Relaxed structures: SnGeSe2

In SnGeSe2, every Se atom was replaced by O, S or Te. Each began in the structure of SnGeSe2, and the atoms and the lattice relaxed within its symmetry.

SnGeSe2 (Pmn21), relaxed in vdW-DF (SIESTA):
{"group": "Pmn2_1", "cell": {"a": 4.151, "b": 12.064, "c": 4.836}, "sites": [["Ge", "2a", 0, 0.6157, 0.1491], ["Se", "2a", 0, 0.4022, 0.0085], ["Se", "2a", 0, 0.8955, 0.4702], ["Sn", "2a", 0, 0.1295, 0.3722]]}

SnGeO2 (Pmn21), relaxed in rev-vdW-DF2 (VASP):
{"group": "Pmn2_1", "cell": {"a": 3.237, "b": 9.864, "c": 4.546}, "sites": [["Ge", "2a", 0, 0.6033, 0.266], ["O", "2a", 0, 0.5025, 0.9055], ["O", "2a", 0, 0.9524, 0.5434], ["Sn", "2a", 0, 0.1317, 0.2851]]}

SnGeO2 (Pmn21), relaxed in r2SCAN+rVV10 (VASP):
{"group": "Pmn2_1", "cell": {"a": 3.173, "b": 9.841, "c": 4.49}, "sites": [["Ge", "2a", 0, 0.6036, 0.2775], ["O", "2a", 0, 0.5029, 0.9144], ["O", "2a", 0, 0.9549, 0.5348], ["Sn", "2a", 0, 0.1316, 0.2733]]}

SnGeS2 (Pmn21), relaxed in rev-vdW-DF2 (VASP):
{"group": "Pmn2_1", "cell": {"a": 3.85, "b": 10.893, "c": 4.325}, "sites": [["Ge", "2a", 0, 0.6215, 0.1352], ["S", "2a", 0, 0.403, 0], ["S", "2a", 0, 0.8956, 0.4735], ["Sn", "2a", 0, 0.1377, 0.3913]]}

SnGeS2 (Pmn21), relaxed in r2SCAN+rVV10 (VASP):
{"group": "Pmn2_1", "cell": {"a": 3.792, "b": 10.798, "c": 4.42}, "sites": [["Ge", "2a", 0, 0.6221, 0.1382], ["S", "2a", 0, 0.405, 0.9902], ["S", "2a", 0, 0.8973, 0.4859], ["Sn", "2a", 0, 0.1385, 0.3857]]}

SnGeS2 (Pmn21), relaxed in vdW-DF (SIESTA):
{"group": "Pmn2_1", "cell": {"a": 3.971, "b": 11.626, "c": 4.626}, "sites": [["Ge", "2a", 0, 0.6156, 0.1591], ["S", "2a", 0, 0.4068, 0.0118], ["S", "2a", 0, 0.8994, 0.4658], ["Sn", "2a", 0, 0.1304, 0.3634]]}

SnGeTe2 (Pmn21), relaxed in rev-vdW-DF2 (VASP):
{"group": "Pmn2_1", "cell": {"a": 4.317, "b": 11.959, "c": 4.648}, "sites": [["Ge", "2a", 0, 0.624, 0.1046], ["Sn", "2a", 0, 0.1373, 0.4236], ["Te", "2a", 0, 0.395, 0.9979], ["Te", "2a", 0, 0.888, 0.4739]]}

SnGeTe2 (Pmn21), relaxed in r2SCAN+rVV10 (VASP):
{"group": "Pmn2_1", "cell": {"a": 4.269, "b": 11.934, "c": 4.757}, "sites": [["Ge", "2a", 0, 0.6228, 0.1081], ["Sn", "2a", 0, 0.136, 0.4177], ["Te", "2a", 0, 0.3975, 0.9867], ["Te", "2a", 0, 0.8898, 0.4875]]}

SnGeS2 (Pmn21), held on the lattice of SnGeSe2, relaxed in rev-vdW-DF2 (VASP):
{"group": "Pmn2_1", "cell": {"a": 4.032, "b": 11.277, "c": 4.457}, "sites": [["Ge", "2a", 0, 0.6148, 0.1405], ["S", "2a", 0, 0.4073, 0.9897], ["S", "2a", 0, 0.8994, 0.4868], ["Sn", "2a", 0, 0.1308, 0.383]]}

SnGeS2 (Pmn21), held on the lattice of SnGeSe2, relaxed in r2SCAN+rVV10 (VASP):
{"group": "Pmn2_1", "cell": {"a": 3.964, "b": 11.188, "c": 4.566}, "sites": [["Ge", "2a", 0, 0.6149, 0.1408], ["S", "2a", 0, 0.4097, 0.978], ["S", "2a", 0, 0.9021, 0.5016], ["Sn", "2a", 0, 0.1317, 0.3796]]}
